Relaxed structures from a DFT study of interstitial Ni in Si2ON2 (Cmc21)

They can include metastable forms and reference structures, such as a clean host or a free molecule. Learned potentials proposed many of the starting structures, and made any amorphous part.

A periodic cell (N32NiO16Si32, charge -3, atomic moments summing to 0.8 μB), relaxed in r2SCAN:
81
Lattice="8.8846 -5.5009 0 -8.8846 -5.5009 0 0 -5.5009 -9.712" pbc="T T T"
O -0.013 -15.408 -9.515
O -4.46 -12.66 -9.464
O -0.021 -9.908 -9.514
O 4.425 -12.537 -9.362
N -2.475 -14.452 -8.958
N 1.942 -11.713 -8.962
N 6.908 -11.711 -8.963
N 2.44 -8.952 -8.958
N 2.415 -14.43 -8.92
N -6.95 -11.699 -8.944
N -1.971 -11.698 -8.944
N -2.448 -8.928 -8.921
Si 1.619 -11.872 -7.27
Si -1.557 -11.832 -7.276
Si -6.031 -9.09 -7.266
Si -2.889 -9.089 -7.267
Si 2.829 -9.085 -7.288
Si 6.019 -9.084 -7.289
Si -1.655 -6.37 -7.27
Si 1.52 -6.332 -7.276
O 0.02 -12.178 -7.058
O -4.46 -9.516 -7.113
O 4.424 -9.322 -7.12
O -0.057 -6.675 -7.057
N -2.48 -13.079 -6.536
N 2.577 -13.077 -6.522
N -6.984 -10.328 -6.518
N -1.936 -10.327 -6.517
N 1.935 -10.338 -6.535
N 6.913 -10.337 -6.535
N -2.613 -7.576 -6.523
N 2.442 -7.579 -6.536
O -4.458 -5.957 -5.163
Si 2.846 -7.433 -4.86
Si 6.001 -7.431 -4.86
Si -5.629 -7.305 -4.869
Si -3.289 -7.303 -4.869
Si -1.59 -10.15 -4.83
Si 1.599 -10.221 -4.835
Si -1.634 -4.718 -4.836
Si 1.555 -4.65 -4.83
O 4.424 -7.014 -4.718
O 0.011 -9.92 -4.597
O -0.047 -4.411 -4.603
N -1.958 -11.699 -4.103
N 2.005 -11.731 -4.102
N -6.411 -8.921 -4.106
N -2.509 -8.918 -4.107
N 2.511 -8.949 -4.124
N 6.339 -8.948 -4.124
N -2.037 -6.228 -4.102
N 1.919 -6.2 -4.104
Ni 4.427 -9.857 -3.988
Si -2.883 -9.095 -2.465
Si -7.298 -6.341 -2.454
Si -1.621 -6.34 -2.453
Si 2.847 -3.596 -2.464
Si 1.571 -6.384 -2.429
Si 7.278 -6.383 -2.429
Si 3.185 -9.183 -2.305
Si -3.218 -3.681 -2.305
O -0.008 -12.142 -2.198
O -4.46 -9.407 -2.17
O -0.027 -6.644 -2.195
N -1.985 -10.357 -1.679
N 1.994 -10.354 -1.669
N -6.421 -7.604 -1.662
N -2.501 -7.602 -1.663
N 2.525 -7.606 -1.69
N 6.326 -7.605 -1.689
N -2.026 -4.851 -1.669
N 1.949 -4.858 -1.679
O -4.459 -3.758 -1.097
Si 2.89 -7.465 -0.011
Si -2.876 -7.448 -0.001
Si -7.307 -4.691 -0.019
Si -1.612 -4.691 -0.018
Si 1.559 -4.719 -0.015
Si 7.291 -4.718 -0.016
Si -2.924 -1.963 -0.01
Si 2.84 -1.949 -0.001

A periodic cell (N32NiO16Si32, charge -3, atomic moments summing to 0.8 μB), relaxed in r2SCAN:
81
Lattice="8.8846 -5.5009 0 -8.8846 -5.5009 0 0 -5.5009 -9.712" pbc="T T T"
Si 2.859 -12.921 -9.703
Si -7.258 -10.228 -9.692
Si -1.616 -10.228 -9.694
Si 1.57 -10.134 -9.685
Si 7.325 -10.133 -9.687
Si -2.85 -7.42 -9.703
O 0.046 -15.42 -9.467
O 4.447 -12.623 -9.5
O -0.035 -9.914 -9.474
N 2.498 -14.431 -8.95
N -2.019 -11.713 -8.95
N 1.953 -11.679 -8.958
N 6.939 -11.677 -8.959
Ni 4.448 -9.022 -8.973
N -2.488 -8.931 -8.951
N -2.408 -14.381 -8.943
N -6.85 -11.713 -8.949
N 2.419 -8.884 -8.937
Si -1.606 -11.887 -7.307
Si 1.588 -11.794 -7.283
Si -6.021 -9.09 -7.282
Si -2.854 -9.09 -7.283
Si 1.616 -6.385 -7.307
Si -1.578 -6.293 -7.284
Si 3.197 -9.108 -7.186
Si 5.694 -9.109 -7.185
O 0.002 -12.111 -7.059
O 0.008 -6.61 -7.063
O -4.437 -9.373 -7.033
N -2.51 -13.084 -6.501
N 2.472 -13.084 -6.529
N -6.917 -10.346 -6.535
N -1.959 -10.347 -6.536
N 2.043 -10.331 -6.522
N 6.852 -10.33 -6.523
N -2.462 -7.584 -6.53
N 2.519 -7.582 -6.5
O 4.446 -9.242 -5.971
Si -1.554 -10.206 -4.873
Si 1.623 -10.175 -4.876
Si -6.025 -7.443 -4.859
Si -2.848 -7.443 -4.86
Si -1.611 -4.674 -4.878
Si 1.565 -4.703 -4.872
Si 2.909 -7.441 -4.849
Si 5.985 -7.441 -4.85
O 0.027 -9.901 -4.671
O -0.016 -4.398 -4.671
O -4.436 -7.181 -4.637
O 4.447 -7.013 -4.477
N -1.935 -11.694 -4.092
N 1.986 -11.679 -4.094
N -6.439 -8.939 -4.106
N -2.435 -8.941 -4.108
N 2.44 -8.908 -4.055
N 6.454 -8.91 -4.056
N -1.973 -6.179 -4.096
N 1.946 -6.191 -4.091
O -4.437 -9.517 -2.352
Si -2.862 -9.089 -2.432
Si 2.858 -9.068 -2.414
Si -7.255 -6.349 -2.413
Si -1.619 -6.349 -2.415
Si 1.554 -6.322 -2.424
Si 7.341 -6.324 -2.425
Si -2.849 -3.568 -2.415
Si 2.874 -3.587 -2.43
O 0.037 -12.15 -2.202
O 4.447 -9.315 -2.219
O -0.026 -6.648 -2.201
N -1.923 -10.321 -1.667
N 1.973 -10.33 -1.663
N -6.324 -7.581 -1.698
N -2.549 -7.581 -1.701
N 2.465 -7.567 -1.653
N 6.429 -7.567 -1.654
N -1.965 -4.83 -1.665
N 1.935 -4.82 -1.665
O -4.434 -6.161 -0.294
Si -5.669 -7.326 -0.037
Si -3.2 -7.327 -0.039

A periodic cell (N64NiO32Si64, charge +2, atomic moments summing to 1.9 μB), relaxed in r2SCAN:
161
Lattice="-8.8846 0 9.712 8.8846 0 9.712 -8.8846 11.0019 0" pbc="T T T"
N -6.391 7.573 0.759
Si -2.883 1.912 2.438
Si -6.017 7.422 2.431
Si -7.318 10.174 2.439
Si -1.585 4.659 2.454
O -4.444 7.081 2.682
O -8.885 9.851 2.695
N -1.937 0.691 3.18
N 1.936 0.691 3.181
N -2.531 3.44 3.176
N -6.945 6.181 3.19
N -6.378 8.939 3.179
Si -1.571 0.83 4.862
Si 1.571 0.83 4.862
Si -6.034 3.573 4.853
Si -2.897 3.584 4.868
Si -7.321 6.337 4.857
Si -1.574 6.329 4.854
Si -11.758 9.084 4.854
Si -6.012 9.084 4.854
O 0 1.167 5.105
O -4.467 3.921 5.114
O -8.884 6.674 5.123
O -4.44 9.406 5.104
N -6.386 2.06 5.605
N -2.513 2.071 5.605
N 2.512 2.071 5.605
N -6.998 4.801 5.622
N -1.948 4.818 5.6
N -6.378 7.566 5.606
N -2.501 7.563 5.604
N -10.825 10.319 5.61
N -6.945 10.319 5.611
Si -6.007 1.898 7.265
Si -2.867 1.922 7.285
Si 2.866 1.923 7.285
Si -7.295 4.678 7.294
Si -1.571 4.671 7.279
Si 1.571 4.671 7.279
Si -11.772 7.437 7.273
Si -5.997 7.438 7.273
Si -2.865 7.418 7.282
Si -10.455 10.172 7.285
Si -7.315 10.172 7.285
Si -1.57 10.161 7.275
O -4.442 1.601 7.54
O 4.441 1.601 7.54
O 0 4.334 7.513
O -4.437 7.088 7.532
O -8.885 9.839 7.535
O -8.885 4.306 7.773
N -6.944 0.677 8.032
N -1.94 0.683 8.036
N 1.94 0.683 8.036
N -6.396 3.413 8.041
N -2.509 3.438 8.037
N 2.509 3.439 8.037
N -10.83 6.188 8.028
N -6.94 6.188 8.028
N -1.935 6.181 8.034
N 1.934 6.181 8.034
N -11.395 8.934 8.041
N -6.374 8.934 8.041
N -2.497 8.929 8.037
Si -7.304 0.826 9.696
Si -1.572 0.824 9.711
Si 1.572 0.825 9.711
Si 7.304 0.826 9.695
Si -5.97 3.559 9.691
Si -2.857 3.588 9.714
Si 2.857 3.588 9.714
Si 5.97 3.559 9.691
Si -1.568 6.335 9.709
Si 1.568 6.335 9.709
Si -10.454 6.38 9.685
Si -7.316 6.38 9.685
Si -14.919 9.08 9.712
Si -11.781 9.088 9.71
Si -5.988 9.088 9.71
Si -2.85 9.079 9.712
Ni -8.884 3.712 9.831
O -8.885 1.35 9.9
O -8.885 6.703 9.941
O 0 1.145 9.966
O -4.442 3.956 9.979
O 4.443 3.955 9.979
O 0 6.663 9.957
O -13.35 9.418 9.968
O -4.42 9.418 9.967
N -10.665 4.746 10.397
N -7.105 4.746 10.398
N -6.394 2.081 10.466
N -2.508 2.07 10.458
N 2.507 2.071 10.458
N 6.395 2.08 10.466
N -1.937 4.825 10.467
N 1.937 4.825 10.467
N -11.416 7.55 10.461
N -6.354 7.55 10.461
N -2.494 7.572 10.471
N -15.873 10.328 10.46
N -10.836 10.312 10.463
N -6.933 10.312 10.463
N -1.896 10.327 10.46
Si -6.002 1.912 12.15
Si -2.859 1.92 12.136
Si 2.858 1.92 12.136
Si -1.568 4.674 12.14
Si 1.568 4.674 12.14
Si -11.766 7.426 12.143
Si -6.004 7.427 12.144
Si -2.868 7.422 12.143
Si -10.456 10.169 12.134
Si -7.314 10.169 12.134
Si -7.3 4.659 12.167
Si -1.567 10.174 12.15
O -8.885 4.235 12.282
O -4.435 1.591 12.372
O 4.435 1.591 12.372
O 0 4.346 12.392
O -4.441 7.081 12.394
O -8.885 9.836 12.376
N -1.937 0.678 12.889
N 1.936 0.678 12.89
N -6.354 3.44 12.889
N -2.494 3.43 12.894
N 2.494 3.431 12.894
N -10.811 6.174 12.871
N -6.958 6.174 12.871
N -1.94 6.181 12.902
N -11.385 8.927 12.89
N -6.385 8.927 12.891
N -2.507 8.939 12.89
Si -1.566 0.819 14.561
Si 1.566 0.819 14.562
Si -5.988 3.584 14.58
Si -2.85 3.573 14.565
Si -7.31 6.329 14.566
Si -1.564 6.337 14.569
Si -11.756 9.077 14.565
Si -6.013 9.078 14.566
O 0 1.154 14.82
O -4.418 3.921 14.826
O -8.884 6.644 14.789
O -4.444 9.406 14.816
N -2.499 2.06 15.317
N -6.937 4.818 15.312
N -1.887 4.801 15.333
N -6.383 7.564 15.316
N -2.507 7.565 15.318
N -10.824 10.313 15.318
N -6.946 10.314 15.318
Si -2.878 1.898 16.977
Si -1.591 4.678 17.006
Si -6.02 7.418 16.995
Si -7.315 10.161 16.988
O -4.448 7.088 17.245
O -8.885 9.851 17.249
N -1.941 0.676 17.744
N -6.388 8.93 17.749
N -2.489 3.413 17.752

A periodic cell (N64NiO32Si64), relaxed in r2SCAN:
161
Lattice="-8.8846 0 9.712 8.8846 0 9.712 -8.8846 11.0019 0" pbc="T T T"
N -6.391 7.566 0.753
Si -1.563 4.666 2.425
Si -6.015 7.42 2.424
Si -7.312 10.172 2.427
Si -2.919 1.913 2.493
O -4.444 7.096 2.676
O -8.882 9.839 2.673
N -1.919 0.687 3.178
N 1.939 0.683 3.18
N -2.503 3.437 3.184
N -6.947 6.181 3.176
N -6.381 8.933 3.178
Si -1.568 0.827 4.86
Si 1.573 0.828 4.854
Si -6.01 3.583 4.858
Si -2.871 3.582 4.863
Si -7.314 6.328 4.851
Si -1.571 6.327 4.853
Si -11.755 9.079 4.86
Si -6.013 9.078 4.852
O 0.003 1.15 5.11
O -4.44 3.913 5.118
O -8.885 6.655 5.101
O -4.442 9.402 5.1
N -6.392 2.074 5.613
N -2.493 2.07 5.614
N 2.493 2.073 5.606
N -6.945 4.819 5.609
N -1.937 4.819 5.613
N -6.386 7.568 5.607
N -2.5 7.565 5.611
N -10.829 10.32 5.614
N -6.941 10.319 5.606
Si -6.019 1.925 7.285
Si -2.869 1.921 7.286
Si 2.867 1.925 7.278
Si -7.319 4.673 7.282
Si -1.567 4.669 7.286
Si 1.576 4.675 7.281
Si -11.757 7.42 7.288
Si -6.016 7.423 7.28
Si -2.871 7.42 7.284
Si -10.458 10.171 7.288
Si -7.314 10.172 7.278
Si -1.573 10.17 7.28
O 4.441 1.549 7.478
O -4.444 1.596 7.527
O -8.891 4.341 7.528
O 0.006 4.341 7.53
O -4.444 7.098 7.528
O -8.885 9.845 7.529
N -6.958 0.691 8.041
N -1.936 0.683 8.043
N 1.933 0.686 8.031
N -6.387 3.437 8.038
N -2.498 3.431 8.04
N 2.52 3.439 8.03
N -10.832 6.177 8.043
N -6.947 6.185 8.036
N -1.943 6.18 8.039
N 1.94 6.184 8.04
N -11.385 8.932 8.042
N -6.383 8.936 8.035
N -2.5 8.932 8.039
Si -7.333 0.837 9.715
Si -1.563 0.832 9.717
Si 1.575 0.821 9.705
Si 7.297 0.821 9.71
Si -6.017 3.581 9.712
Si -2.868 3.578 9.713
Si 2.953 3.636 9.692
Si 5.93 3.637 9.697
Si -10.454 6.318 9.716
Si -7.312 6.331 9.712
Si -1.575 6.328 9.713
Si 1.566 6.32 9.715
Si -14.903 9.08 9.713
Si -11.755 9.075 9.715
Si -6.015 9.078 9.709
Si -2.871 9.075 9.711
O 4.443 4.331 9.89
O -8.91 1.184 9.975
O 0.013 1.174 9.973
O -4.442 3.897 9.958
O -8.883 6.659 9.959
O -0.005 6.661 9.958
O -13.329 9.4 9.964
O -4.443 9.413 9.958
Ni 4.416 1.69 10.076
N 6.286 2.048 10.472
N -6.398 2.073 10.466
N -2.495 2.069 10.469
N 2.565 2.057 10.466
N -10.793 4.79 10.46
N -6.941 4.823 10.468
N -1.942 4.818 10.469
N 1.911 4.795 10.456
N -11.383 7.562 10.468
N -6.382 7.571 10.466
N -2.506 7.567 10.468
N -15.84 10.323 10.462
N -10.82 10.318 10.464
N -6.946 10.317 10.463
N -1.942 10.315 10.467
Si -6.018 1.924 12.137
Si -2.872 1.921 12.14
Si -7.309 4.676 12.142
Si -1.573 4.671 12.144
Si 1.567 4.667 12.132
Si -11.756 7.417 12.14
Si -6.015 7.428 12.141
Si -2.871 7.424 12.144
Si -10.459 10.17 12.14
Si -7.317 10.179 12.14
Si -1.566 10.173 12.143
Si 2.933 1.916 12.192
O -4.446 1.595 12.378
O -8.877 4.344 12.4
O -0.003 4.34 12.401
O -4.443 7.103 12.389
O -8.886 9.847 12.386
O 4.449 1.564 12.748
N -1.948 0.678 12.894
N 1.929 0.69 12.886
N -6.379 3.436 12.893
N -2.504 3.431 12.894
N 2.515 3.441 12.889
N -10.826 6.176 12.891
N -6.943 6.188 12.894
N -1.943 6.183 12.896
N -11.383 8.929 12.893
N -6.383 8.941 12.893
N -2.499 8.937 12.897
Si -1.573 0.826 14.566
Si 1.572 0.832 14.566
Si -6.015 3.582 14.567
Si -2.87 3.579 14.567
Si -7.313 6.334 14.568
Si -1.573 6.33 14.57
Si -11.755 9.074 14.566
Si -6.015 9.083 14.569
O -0.001 1.151 14.811
O -4.442 3.902 14.815
O -8.885 6.658 14.812
O -4.442 9.403 14.817
N -2.493 2.07 15.321
N -6.943 4.822 15.319
N -1.944 4.819 15.322
N -6.389 7.574 15.324
N -2.498 7.57 15.326
N -10.829 10.317 15.32
N -6.94 10.325 15.325
Si -2.87 1.921 16.99
Si -1.579 4.67 16.996
Si -6.017 7.425 16.998
Si -7.314 10.177 16.998
O -4.445 7.1 17.239
O -8.886 9.849 17.242
N -1.943 0.681 17.749
N -2.518 3.431 17.748
N -6.385 8.938 17.751

A periodic cell (N64NiO32Si64, charge -2), relaxed in r2SCAN:
161
Lattice="-8.8846 0 9.712 8.8846 0 9.712 -8.8846 11.0019 0" pbc="T T T"
N -6.417 7.606 0.749
Si -1.632 4.642 2.369
Si -6.02 7.421 2.41
Si -7.302 10.177 2.44
Si -2.904 1.862 2.469
O -4.443 7.113 2.634
O -8.862 9.826 2.704
N -1.913 0.639 3.224
N 1.955 0.685 3.199
N -2.503 3.407 3.187
N -6.913 6.16 3.163
N -6.376 8.93 3.183
Si -6.015 3.554 4.842
Si -2.873 3.558 4.845
Si -7.287 6.313 4.83
Si -1.599 6.317 4.831
Si -11.749 9.088 4.847
Si -1.552 0.812 4.872
Si 1.593 0.836 4.88
Si -6.015 9.077 4.856
O 0.019 1.142 5.137
O -4.445 3.867 5.13
O -8.856 6.661 5.069
O -4.444 9.406 5.103
N -6.413 2.06 5.621
N -2.471 2.065 5.623
N 2.502 2.084 5.629
N -6.92 4.814 5.6
N -1.97 4.819 5.602
N -6.377 7.562 5.6
N -2.509 7.566 5.601
N -10.823 10.313 5.631
N -6.926 10.319 5.62
Si -6.018 1.914 7.283
Si -2.867 1.917 7.284
Si 2.865 1.982 7.336
Si -10.429 4.707 7.254
Si -7.29 4.672 7.269
Si -1.599 4.676 7.271
Si 1.541 4.705 7.252
Si -11.739 7.448 7.263
Si -6.012 7.424 7.273
Si -2.875 7.427 7.275
Si -10.439 10.181 7.296
Si -7.291 10.195 7.299
Si -1.598 10.198 7.301
O -4.442 1.582 7.521
O 4.441 1.612 7.509
O -8.861 4.363 7.499
O -0.028 4.364 7.5
O -4.444 7.088 7.518
O -8.866 9.853 7.533
N -6.956 0.687 8.046
N -1.927 0.691 8.047
N -6.372 3.43 8.036
N -2.516 3.434 8.037
N 2.509 3.527 7.979
N -10.777 6.234 8.009
N -6.926 6.178 8.031
N -1.96 6.183 8.032
N 1.891 6.231 8.008
N -11.369 8.949 8.043
N -6.373 8.928 8.034
N -2.518 8.933 8.035
N 1.952 0.695 8.056
Si 3.269 4.072 9.496
Si -7.338 0.833 9.719
Si -1.545 0.838 9.721
Si -6.016 3.568 9.712
Si -2.871 3.571 9.713
Si -7.294 6.316 9.704
Si -1.593 6.322 9.705
Si -10.435 6.365 9.701
Si 1.549 6.363 9.699
Si -14.905 9.099 9.709
Si -11.749 9.103 9.709
Si -6.018 9.054 9.717
Si -2.875 9.059 9.718
Si 1.608 0.79 9.758
Si 7.275 0.797 9.758
O -13.328 9.418 9.947
O -8.902 1.141 9.97
O 0.018 1.147 9.972
O -4.444 3.896 9.967
O -8.857 6.675 9.952
O -0.029 6.676 9.952
O -4.447 9.412 9.969
Ni 4.437 2.493 10.136
N -10.88 4.876 10.428
N 1.995 4.874 10.425
N -7.045 10.2 10.45
N -6.395 2.066 10.472
N -2.49 2.07 10.473
N -6.948 4.803 10.455
N -1.942 4.809 10.456
N -6.332 7.523 10.454
N -2.553 7.53 10.456
N -11.353 7.61 10.462
N -1.857 10.211 10.453
N -15.821 10.336 10.479
N -10.832 10.339 10.48
N 2.603 1.815 10.563
N 6.298 1.844 10.562
Si -6.022 1.933 12.146
Si -2.863 1.936 12.147
Si 1.631 4.638 12.078
Si -7.348 4.663 12.125
Si -1.539 4.667 12.125
Si -11.75 7.425 12.122
Si -6.01 7.408 12.136
Si -2.875 7.411 12.137
Si -7.34 10.152 12.142
Si -1.549 10.157 12.142
Si 2.907 1.854 12.181
Si -10.47 10.179 12.154
O -8.924 4.35 12.326
O 0.037 4.351 12.321
O -4.443 1.629 12.384
O -4.443 7.077 12.422
O -8.913 9.825 12.423
O 4.444 1.517 12.691
N 1.914 0.633 12.937
N -1.956 0.689 12.911
N -6.413 3.437 12.899
N -2.474 3.44 12.9
N 2.5 3.401 12.895
N -10.856 6.165 12.876
N -6.966 6.18 12.869
N -1.919 6.183 12.87
N -11.399 8.934 12.896
N -6.394 8.915 12.887
N -2.494 8.919 12.888
Si -7.34 6.344 14.54
Si -1.547 6.347 14.541
Si -1.595 0.838 14.592
Si 1.549 0.808 14.584
Si -6.024 3.591 14.577
Si -2.863 3.594 14.577
Si -11.758 9.08 14.569
Si -6.023 9.085 14.558
O -0.02 1.142 14.849
O -4.444 3.934 14.78
O -8.914 6.662 14.781
O -4.444 9.398 14.794
N -2.504 2.087 15.342
N -6.976 4.84 15.286
N -1.914 4.844 15.288
N -6.42 7.581 15.302
N -2.465 7.585 15.303
N -10.848 10.323 15.334
N -6.951 10.308 15.343
Si -2.867 1.984 17.048
Si -6.031 7.445 16.974
Si -7.334 10.177 17.008
O -4.443 7.213 17.113
O -8.907 9.854 17.247
N -2.509 3.526 17.694
N -1.955 0.698 17.769
N -6.402 8.946 17.754
O -4.439 5.245 18.857
Si -3.264 4.063 19.215

A periodic cell (N64NiO32Si64, charge -4), relaxed in r2SCAN:
161
Lattice="-8.8846 0 9.712 8.8846 0 9.712 -8.8846 11.0019 0" pbc="T T T"
N -6.407 7.589 0.735
Ni -0.109 1.265 1.956
Si -7.599 10.329 2.294
Si -2.909 1.818 2.402
Si -6.058 7.533 2.423
Si -10.292 10.155 2.356
O -4.505 7.163 2.653
O -8.894 9.418 2.852
N -2.415 3.295 3.127
N -6.414 9.049 3.131
N -1.986 0.58 3.204
N 1.933 0.738 3.217
N -6.963 6.228 3.171
Si -2.794 3.559 4.753
Si -7.3 6.347 4.848
Si -1.587 6.284 4.751
Si -2.874 9.027 4.847
Si -6.027 9.121 4.783
Si -1.599 0.779 4.858
Si 1.564 0.839 4.865
Si -5.968 3.583 4.855
O -4.386 3.87 5.027
O -0.022 1.092 5.128
O -8.883 6.597 5.123
O -4.446 9.38 5.11
N -2.48 2.047 5.603
N -6.381 2.085 5.619
N 2.438 2.11 5.628
N -6.882 4.842 5.609
N -1.91 4.774 5.589
N -2.489 7.529 5.614
N -6.412 7.611 5.597
N -10.835 10.271 5.627
N -6.912 10.35 5.626
Si -1.563 4.64 7.248
Si -6.015 1.898 7.319
Si -2.846 1.905 7.264
Si 2.831 1.94 7.287
Si -7.293 4.675 7.28
Si 1.579 4.689 7.279
Si -11.728 7.355 7.312
Si -6.018 7.44 7.263
Si -2.864 7.375 7.257
Si -10.462 10.125 7.291
Si -1.587 10.145 7.3
Si -7.308 10.181 7.279
O -4.416 1.636 7.505
O 4.383 1.59 7.483
O -8.866 4.336 7.485
O 0.016 4.342 7.523
O -4.455 7.079 7.511
O -8.877 9.83 7.523
N -1.949 0.639 8.042
N 1.906 0.697 8.047
N -6.357 3.45 8.035
N -2.442 3.389 8.045
N -1.967 6.12 8.035
N -6.95 6.201 8.035
N 1.947 6.19 8.037
N -2.472 8.848 8.029
N -6.383 8.946 8.042
N 6.762 0.545 8.076
N -6.828 0.648 8.086
N 2.487 3.447 8.052
N -10.844 6.099 8.096
N -11.349 8.867 8.055
O -8.943 1.438 9.011
Si -1.586 0.772 9.717
Si 1.568 0.84 9.724
Si -2.845 3.539 9.706
Si 6.005 3.483 9.69
Si -5.991 3.567 9.713
Si 2.886 3.606 9.719
Si -7.312 6.331 9.719
Si -1.583 6.284 9.699
Si 1.574 6.348 9.71
Si -11.739 8.975 9.732
Si -2.849 9.036 9.689
Si -14.898 9.107 9.697
Si -6.006 9.086 9.712
Si 7.464 0.84 9.797
Si -7.577 0.906 9.835
Si -10.447 6.155 9.824
O -4.406 3.912 9.937
O 4.452 3.972 9.926
O -0.012 6.627 9.932
O -13.303 9.364 9.934
O -4.431 9.374 9.938
O -0.013 1.13 9.975
O -8.882 6.621 9.97
N 6.152 1.921 10.393
N -10.627 4.546 10.406
N -1.875 10.213 10.41
N -15.869 10.306 10.387
N -2.505 2.024 10.471
N -6.345 2.076 10.453
N 2.495 2.089 10.472
N -6.88 4.842 10.478
N -1.911 4.768 10.472
N 1.938 4.832 10.468
N -11.409 7.457 10.474
N -2.52 7.503 10.452
N -6.395 7.589 10.474
N -10.811 10.255 10.459
N -6.926 10.336 10.477
Si -9.832 3.543 11.779
Si -6.021 1.939 12.125
Si 1.584 4.708 12.146
Si -2.841 7.426 12.138
Si -5.981 7.458 12.144
Si -10.473 10.132 12.146
Si -2.871 1.889 12.15
Si 2.853 1.933 12.154
Si -1.567 4.648 12.151
Si -7.231 4.724 12.164
Si -11.773 7.349 12.18
Si -7.317 10.186 12.151
O 4.395 1.542 12.445
O -4.442 1.582 12.396
O 0.012 4.343 12.397
O -4.419 7.1 12.368
O -8.883 9.827 12.38
O -8.791 4.586 12.531
N -1.922 0.661 12.888
N 1.894 0.708 12.897
N -2.488 3.4 12.907
N -6.3 3.472 12.894
N 2.502 3.453 12.894
N -10.899 6.198 12.905
N -6.856 6.224 12.921
N -1.946 6.153 12.903
N -11.436 8.945 12.874
N -2.499 8.928 12.869
N -6.357 8.967 12.898
Si -2.85 9.037 14.539
Si -1.576 0.775 14.577
Si 1.571 0.841 14.591
Si -2.858 3.525 14.592
Si -6.002 3.591 14.574
Si -7.325 6.346 14.566
Si -1.57 6.283 14.58
Si -6.007 9.091 14.585
O -0.009 1.145 14.822
O -4.425 3.875 14.848
O -8.888 6.636 14.826
O -4.425 9.367 14.822
N -2.523 2.002 15.319
N -6.909 4.842 15.327
N -1.932 4.77 15.335
N -2.488 7.525 15.336
N -6.389 7.58 15.323
N -10.815 10.264 15.312
N -6.926 10.334 15.327
Si -2.897 1.818 17.011
Si -1.578 4.605 17.026
Si -6.005 7.43 16.99
Si -7.288 10.216 17.034
O -4.436 7.066 17.225
O -8.873 9.864 17.215
N -2.53 3.351 17.711
N -6.364 8.926 17.729
